LaThSe4Cl4 (C2)

LaThSe4Cl4 was built from ThSe2Cl2 (C2/m) by replacing 50% of the Th by La in an ordered pattern.

Method
The geometry is from r2SCAN+D3(BJ) (500 eV cutoff) under symmetry constraints. Values from the hybrid HSE06+D3(BJ) and rVV10 follow a separate relaxation.

Computing times, on virtual CPUs of a shared AMD EPYC server
Method | k-points | One run
r2SCAN+D3(BJ) | 5×5×5 | 2.3 min on 1 CPU
rVV10 | 5×5×5 | 88 s on 1 CPU
r2SCAN | 5×5×5 | 79 s on 1 CPU
HSE06+D3(BJ) | 5×5×5 | 2.1 min on 6 CPUs
One run is the wall time to compute the 10-atom cell from scratch, at fixed geometry with those k-points, plus any analysis of its bands, orbitals and charges, which differs between methods.

HSE06+D3(BJ): In tests on layered crystals, this functional made a layer's own lattice about 1% too small, and put the layers about 3% too close. HSE06+D3(BJ) tends to make a metal's bands too wide and its moments too large, so a GGA is often nearer to measurement. The density of states is a broadened average over interpolated bands, and can be 20% or more from the value at the Fermi level itself.

Structure
The crystal is monoclinic (C2). Its primitive cell in POSCAR format:
LaThSe4Cl4
1.0
3.4292 -7.1072 -0.1698
3.4292 7.1072 -0.1698
-2.7004 0 6.1847
Cl Se La Th
4 4 1 1
Direct
0.9839 0.5795 0.2475
0.0173 0.4363 0.7471
0.4205 0.0161 0.7525
0.5637 0.9827 0.2529
0.1618 0.1544 0.3565
0.8456 0.8382 0.6435
0.3551 0.347 0.1499
0.653 0.6449 0.8501
0.8464 0.1536 0
0.1527 0.8473 0

Properties
Formation energy (eV/atom): r2SCAN+D3(BJ) gives −1.856, rVV10 gives −1.696
Volume per atom (Å³): r2SCAN+D3(BJ) gives 29.49, HSE06+D3(BJ) gives 27.78, rVV10 gives 29.62
Bulk modulus (GPa): rVV10 gives 24
Density of states within 0.4 eV of E_F (states/eV per atom): r2SCAN+D3(BJ) gives 0.13, HSE06+D3(BJ) gives 0.09, rVV10 gives 0.14
Shear modulus (GPa): rVV10 gives 10

It has no band gap in r2SCAN+D3(BJ), and the states at the Fermi level are mainly Se p. It has none in HSE06+D3(BJ) either.

Stability
At 0 K, r2SCAN+D3(BJ) finds no imaginary vibration at the zone centre.